La2ZnHgHf2As6 (Pm)

La2ZnHgHf2As6 was built from LaZnHfAs3 (P21/m) by replacing 50% of the Zn by Hg in an ordered pattern.

How was it computed?
r2SCAN: meta-GGA DFT (our DFT code), gave the structure
PBEsol: plane-wave DFT (our DFT code), relaxed for itself
PET-OMat-S: machine-learned potential, relaxed for itself
LDA: plane-wave DFT (VASP), at the r2SCAN geometry

Computing times, on virtual CPUs of a shared AMD EPYC server
Method | k-points | One run
r2SCAN (our DFT code) | 5×9×4 | 2.5 min on 2 CPUs
PBEsol (our DFT code) | 5×9×4 | 2.4 min on 1 CPU
LDA (VASP) | 5×9×4 | not given
TM (VASP) | 5×9×4 | not given
r2SCAN+D3(BJ)-ATM (our DFT code) | 5×9×4 | 70 s on 2 CPUs
HSE06 (our DFT code) | 5×9×4 | 1.9 min on 12 CPUs
HSE03 (our DFT code) | 5×9×4 | 1.8 min on 12 CPUs
PET-OMat-S | n/a | under 1 s on 1 CPU
One run is the wall time to compute the 12-atom cell from scratch, at fixed geometry with those k-points, plus any analysis of its bands, orbitals and charges, which differs between methods.

The density of states is a broadened average over interpolated bands, and can be 20% or more from the value at the Fermi level itself.

What does the calculation predict?
Property | Method and value
Formation energy (eV/atom) | r2SCAN gives −1.020, PBEsol gives −0.865, PET-OMat-S gives −0.832
Volume per atom (Å³) | r2SCAN gives 23.44, PBEsol gives 22.34, PET-OMat-S gives 23.54
Bulk modulus (GPa) | PBEsol gives 71, PET-OMat-S gives 65
Density of states within 0.4 eV of E_F (states/eV per atom) | r2SCAN gives 0.13, PBEsol gives 0.17, LDA gives 0.17
Shear modulus (GPa) | PBEsol gives 41, PET-OMat-S gives 37
Debye temperature from elasticity (K) | PBEsol gives 259, PET-OMat-S gives 248

It has no band gap in r2SCAN. It has none in HSE06 or HSE03 either.

What is known of its stability?
At 0 K, r2SCAN finds no imaginary vibration at the zone centre.

Where are the atoms?
The crystal is monoclinic, Pm (No. 6), with a = 8.012 Å, b = 4.005 Å, c = 9.073 Å, β = 105.0°. Its sites are Hg 1b (0.090, 1/2, 0.579); Zn 1a (0.875, 0, 0.400); As 1b (0.101, 1/2, 0.877), 1a (0.906, 0, 0.139), 1b (0.557, 1/2, 0.844), 1a (0.448, 0, 0.156), 1b (0.730, 1/2, 0.473), 1a (0.287, 0, 0.531); La 1b (0.208, 1/2, 0.245), 1a (0.799, 0, 0.763); Hf 1b (0.671, 1/2, 0.146), 1a (0.329, 0, 0.848).